Relaxed structures: Co2PdNi4

Biaxial strain was applied to Co2PdNi4 in the (0001) plane. Positive strain is tensile. Indices refer to the conventional cell of the ordered crystal (R-3m). The atoms and the rest of the lattice relaxed, so that the only stress is the imposed one.

Co2PdNi4 (R-3m), -1.2% biaxial strain in the (0001) plane, spin-polarized, relaxed in PBE (VASP):
{"group": "R-3m", "cell": {"a": 2.524, "c": 43.664}, "sites": [["Co", "6c", 0, 0, 0.2182], ["Ni", "6c", 0, 0, 0.0697], ["Ni", "6c", 0, 0, 0.3564], ["Pd", "3b", 0, 0, 0.5]]}

Co2PdNi4 (R-3m), +1.2% biaxial strain in the (0001) plane, spin-polarized, relaxed in PBE (VASP):
{"group": "R-3m", "cell": {"a": 2.585, "c": 43.019}, "sites": [["Co", "6c", 0, 0, 0.2181], ["Ni", "6c", 0, 0, 0.0698], ["Ni", "6c", 0, 0, 0.3564], ["Pd", "3b", 0, 0, 0.5]]}

Co2PdNi4 (R-3m), +2.4% biaxial strain in the (0001) plane, spin-polarized, relaxed in PBE (VASP):
{"group": "R-3m", "cell": {"a": 2.615, "c": 42.704}, "sites": [["Co", "6c", 0, 0, 0.2181], ["Ni", "6c", 0, 0, 0.0698], ["Ni", "6c", 0, 0, 0.3564], ["Pd", "3b", 0, 0, 0.5]]}

Co2PdNi4 (R-3m), +2.4% biaxial strain in the (0001) plane, other dimensions held, spin-polarized, relaxed in PBE (VASP):
{"group": "R-3m", "cell": {"a": 2.615, "c": 43.346}, "sites": [["Co", "6c", 0, 0, 0.2181], ["Ni", "6c", 0, 0, 0.0698], ["Ni", "6c", 0, 0, 0.3564], ["Pd", "3b", 0, 0, 0.5]]}
